Relaxed structures: TlGeSbBr6

In TlGeSbBr6, every Br atom was replaced by Cl or I. Each began in the structure of TlGeSbBr6, and the atoms and the lattice relaxed within its symmetry.

TlGeSbBr6 (P312), relaxed in WC (GPAW):
{"group": "P312", "cell": {"a": 7.122, "c": 7.187}, "sites": [["Br", "6l", 0.0018, 0.3652, 0.2274], ["Ge", "1c", "1/3", "2/3", 0], ["Sb", "1e", "2/3", "1/3", 0], ["Tl", "1b", 0, 0, 0.5]]}

TlGeSbBr6 (P312), relaxed in revTPSS (VASP):
{"group": "P312", "cell": {"a": 7.187, "c": 7.265}, "sites": [["Br", "6l", 0.0005, 0.367, 0.2264], ["Ge", "1c", "1/3", "2/3", 0], ["Sb", "1e", "2/3", "1/3", 0], ["Tl", "1b", 0, 0, 0.5]]}

TlGeSbBr6 (P312), relaxed in OFR2 (VASP):
{"group": "P312", "cell": {"a": 7.139, "c": 7.025}, "sites": [["Br", "6l", 0.0014, 0.3703, 0.2336], ["Ge", "1c", "1/3", "2/3", 0], ["Sb", "1e", "2/3", "1/3", 0], ["Tl", "1b", 0, 0, 0.5]]}

TlGeSbBr6 (P312), relaxed in vdW-DF2 (SIESTA) (doubtful: it relaxed to a cell whose proportions differ from the given one's by over 8%):
{"group": "P312", "cell": {"a": 7.519, "c": 6.864}, "sites": [["Br", "6l", 0.001, 0.379, 0.2515], ["Ge", "1c", "1/3", "2/3", 0], ["Sb", "1e", "2/3", "1/3", 0], ["Tl", "1b", 0, 0, 0.5]]}

TlGeSbCl6 (P312), unstable to distortion according to a learned potential, relaxed in PBEsol (our DFT code):
{"group": "P312", "cell": {"a": 6.835, "c": 6.912}, "sites": [["Cl", "6l", 0.3671, 0, 0.2216], ["Ge", "1c", "1/3", "2/3", 0], ["Sb", "1e", "2/3", "1/3", 0], ["Tl", "1b", 0, 0, 0.5]]}

TlGeSbCl6 (P312), unstable to distortion according to a learned potential, relaxed in WC (GPAW):
{"group": "P312", "cell": {"a": 6.816, "c": 6.926}, "sites": [["Cl", "6l", 0.0001, 0.3655, 0.2208], ["Ge", "1c", "1/3", "2/3", 0], ["Sb", "1e", "2/3", "1/3", 0], ["Tl", "1b", 0, 0, 0.5]]}

TlGeSbCl6 (P312), unstable to distortion according to a learned potential, relaxed in revTPSS (VASP):
{"group": "P312", "cell": {"a": 6.891, "c": 6.967}, "sites": [["Cl", "6l", 0.3696, 0.0013, 0.2213], ["Ge", "1c", "1/3", "2/3", 0], ["Sb", "1e", "2/3", "1/3", 0], ["Tl", "1b", 0, 0, 0.5]]}

TlGeSbCl6 (P312), unstable to distortion according to a learned potential, relaxed in OFR2 (VASP):
{"group": "P312", "cell": {"a": 6.833, "c": 6.781}, "sites": [["Cl", "6l", 0.3717, 0.0003, 0.2281], ["Ge", "1c", "1/3", "2/3", 0], ["Sb", "1e", "2/3", "1/3", 0], ["Tl", "1b", 0, 0, 0.5]]}

TlGeSbCl6 (P312), unstable to distortion according to a learned potential, relaxed in HSE06 (VASP):
{"group": "P312", "cell": {"a": 6.927, "c": 7.13}, "sites": [["Cl", "6l", 0.3705, 0.0029, 0.2139], ["Ge", "1c", "1/3", "2/3", 0], ["Sb", "1e", "2/3", "1/3", 0], ["Tl", "1b", 0, 0, 0.5]]}

TlGeSbCl6 (P312), unstable to distortion according to a learned potential, relaxed in vdW-DF2 (SIESTA) (doubtful: it relaxed to a cell whose proportions differ from the given one's by over 8%):
{"group": "P312", "cell": {"a": 7.203, "c": 6.441}, "sites": [["Cl", "6l", 0.3833, 0.0005, 0.2508], ["Ge", "1c", "1/3", "2/3", 0], ["Sb", "1e", "2/3", "1/3", 0], ["Tl", "1b", 0, 0, 0.5]]}

TlGeSbI6 (P312), relaxed in PBEsol (our DFT code):
{"group": "P312", "cell": {"a": 7.594, "c": 7.447}, "sites": [["Ge", "1c", "1/3", "2/3", 0], ["I", "6l", 0.0043, 0.367, 0.2362], ["Sb", "1e", "2/3", "1/3", 0], ["Tl", "1b", 0, 0, 0.5]]}

TlGeSbI6 (P312), relaxed in WC (GPAW):
{"group": "P312", "cell": {"a": 7.591, "c": 7.459}, "sites": [["Ge", "1c", "1/3", "2/3", 0], ["I", "6l", 0.0044, 0.366, 0.2361], ["Sb", "1e", "2/3", "1/3", 0], ["Tl", "1b", 0, 0, 0.5]]}

TlGeSbI6 (P312), relaxed in revTPSS (VASP):
{"group": "P312", "cell": {"a": 7.64, "c": 7.644}, "sites": [["Ge", "1c", "1/3", "2/3", 0], ["I", "6l", 0.003, 0.3648, 0.2308], ["Sb", "1e", "2/3", "1/3", 0], ["Tl", "1b", 0, 0, 0.5]]}

TlGeSbI6 (P312), relaxed in HSE06 (VASP):
{"group": "P312", "cell": {"a": 7.708, "c": 7.783}, "sites": [["Ge", "1c", "1/3", "2/3", 0], ["I", "6l", 0.0012, 0.3657, 0.225], ["Sb", "1e", "2/3", "1/3", 0], ["Tl", "1b", 0, 0, 0.5]]}

TlGeSbI6 (P312), relaxed in vdW-DF2 (SIESTA):
{"group": "P312", "cell": {"a": 7.981, "c": 7.449}, "sites": [["Ge", "1c", "1/3", "2/3", 0], ["I", "6l", 0.0029, 0.3725, 0.249], ["Sb", "1e", "2/3", "1/3", 0], ["Tl", "1b", 0, 0, 0.5]]}

TlGeSbCl6 (P312), held on the lattice of TlGeSbBr6, relaxed in r2SCAN (our DFT code):
{"group": "P312", "cell": {"a": 7.217, "c": 7.256}, "sites": [["Cl", "6l", 0.3739, 0.0038, 0.205], ["Ge", "1c", "1/3", "2/3", 0], ["Sb", "1e", "2/3", "1/3", 0], ["Tl", "1b", 0, 0, 0.5]]}

TlGeSbCl6 (P312), held on the lattice of TlGeSbBr6, relaxed in PBEsol (our DFT code):
{"group": "P312", "cell": {"a": 7.136, "c": 7.132}, "sites": [["Cl", "6l", 0.3719, 0.0024, 0.2073], ["Ge", "1c", "1/3", "2/3", 0], ["Sb", "1e", "2/3", "1/3", 0], ["Tl", "1b", 0, 0, 0.5]]}

TlGeSbCl6 (P312), held on the lattice of TlGeSbBr6, relaxed in WC (GPAW):
{"group": "P312", "cell": {"a": 7.12, "c": 7.198}, "sites": [["Cl", "6l", 0.3711, 0.0022, 0.2055], ["Ge", "1c", "1/3", "2/3", 0], ["Sb", "1e", "2/3", "1/3", 0], ["Tl", "1b", 0, 0, 0.5]]}

TlGeSbCl6 (P312), held on the lattice of TlGeSbBr6, relaxed in revTPSS (VASP):
{"group": "P312", "cell": {"a": 7.187, "c": 7.266}, "sites": [["Cl", "6l", 0.3742, 0.0037, 0.2054], ["Ge", "1c", "1/3", "2/3", 0], ["Sb", "1e", "2/3", "1/3", 0], ["Tl", "1b", 0, 0, 0.5]]}

TlGeSbCl6 (P312), held on the lattice of TlGeSbBr6, relaxed in OFR2 (VASP):
{"group": "P312", "cell": {"a": 7.138, "c": 7.03}, "sites": [["Cl", "6l", 0.3739, 0.0029, 0.2114], ["Ge", "1c", "1/3", "2/3", 0], ["Sb", "1e", "2/3", "1/3", 0], ["Tl", "1b", 0, 0, 0.5]]}

TlGeSbCl6 (P312), held on the lattice of TlGeSbBr6, relaxed in HSE06 (VASP):
{"group": "P312", "cell": {"a": 7.23, "c": 7.425}, "sites": [["Cl", "6l", 0.3776, 0.0053, 0.1995], ["Ge", "1c", "1/3", "2/3", 0], ["Sb", "1e", "2/3", "1/3", 0], ["Tl", "1b", 0, 0, 0.5]]}

TlGeSbCl6 (P312), held on the lattice of TlGeSbBr6, relaxed in vdW-DF2 (SIESTA) (doubtful: it relaxed to a cell whose proportions differ from the given one's by over 8%):
{"group": "P312", "cell": {"a": 7.518, "c": 6.866}, "sites": [["Cl", "6l", 0.3841, 0.0038, 0.2308], ["Ge", "1c", "1/3", "2/3", 0], ["Sb", "1e", "2/3", "1/3", 0], ["Tl", "1b", 0, 0, 0.5]]}
